Relaxed structures: Nb2CN

The C and N atoms of Nb2CN were arranged in different patterns on the sites that they share. All patterns used one cell of 16 atoms with 8 of these sites, and the atoms and the lattice relaxed.

Nb2CN (Imma), relaxed in PBE (Quantum ESPRESSO):
{"group": "Imma", "cell": {"a": 4.43, "b": 4.448, "c": 17.949}, "sites": [["C", "4e", 0, 0.25, 0.1888], ["C", "4e", 0, 0.25, 0.4361], ["N", "4e", 0, 0.25, 0.6858], ["N", "4e", 0, 0.25, 0.9376], ["Nb", "4e", 0, 0.25, 0.0678], ["Nb", "4e", 0, 0.25, 0.312], ["Nb", "4e", 0, 0.25, 0.5575], ["Nb", "4e", 0, 0.25, 0.8106]]}

Nb2CN (I4/mmm), unstable to distortion according to a learned potential, relaxed in PBE (Quantum ESPRESSO):
{"group": "I4/mmm", "cell": {"a": 4.443, "c": 17.895}, "sites": [["C", "4d", 0, 0.5, 0.25], ["C", "4e", 0, 0, 0.3768], ["N", "4c", 0, 0.5, 0], ["N", "4e", 0, 0, 0.1259], ["Nb", "2a", 0, 0, 0], ["Nb", "2b", 0, 0, 0.5], ["Nb", "4e", 0, 0, 0.255], ["Nb", "8g", 0, 0.5, 0.1257]]}
